Pt10SnGe (P-1)

This crystal was built from Ni5Ge (C2/m) by replacing Ni by Pt, then replacing 50% of the Ge by Si in an ordered pattern, then replacing Si by Sn.

Method
r2SCAN: meta-GGA DFT, gave the structure
HSE06: hybrid DFT, relaxed for itself
PBEsol: plane-wave DFT, relaxed for itself

Computing times, on virtual CPUs of a shared AMD EPYC server
Method | k-points | One run
r2SCAN | 7×6×5 | 1.8 min on 2 CPUs
PBEsol | 7×6×5 | 2 min on 1 CPU
HSE06 | 7×6×5 | 85 s on 12 CPUs
One run is the wall time to compute the 12-atom cell from scratch, at fixed geometry with those k-points, plus any analysis of its bands, orbitals and charges, which differs between methods.

The cell's proportions changed by 28% as it relaxed. HSE06 tends to make a metal's bands too wide and its moments too large, so a GGA is often nearer to measurement. The density of states is a broadened average over interpolated bands, and can be 20% or more from the value at the Fermi level itself.

Structure
The crystal is triclinic (P-1). Its primitive cell in extended XYZ format, in Å:
12
Lattice="4.3295 -2.0599 -0.0576 2.6056 2.0457 5.2415 -1.7041 -4.1232 5.3072" pbc="T T T"
Pt 0.935 -2.066 10.475
Pt 2.582 -2.08 5.319
Pt 1.699 -0.043 3.558
Pt 4.161 -2.036 8.744
Pt 3.686 -4.17 6.992
Pt 3.522 0.019 6.929
Pt 1.004 -4.139 6.203
Pt 5.229 -2.065 6.124
Pt 4.321 -0.018 4.306
Pt -0.093 -2.053 4.349
Sn 3.472 -2.064 2.594
Ge 1.759 -2.073 7.897

Stability
At 0 K, r2SCAN finds it unstable, with imaginary vibration at the zone centre (down to 26i cm⁻¹).

Properties
Property | r2SCAN | HSE06 | PBEsol
Formation energy (eV/atom) | −0.164 | −0.274 | −0.177
Volume per atom (Å³) | 15.66 | 15.52 | 15.39
Bulk modulus (GPa) | n/a | n/a | 244
Density of states within 0.4 eV of E_F (states/eV per atom) | 0.76 | 0.46 | 0.81
Shear modulus (GPa) | n/a | n/a | 37
Debye temperature from elasticity (K) | n/a | n/a | 189

It has no band gap in r2SCAN, and the states at the Fermi level are mainly Pt d. It has none in HSE06 either. The hybrid HSE12 in a DFT program has no result, as it relaxes the crystal to another structure.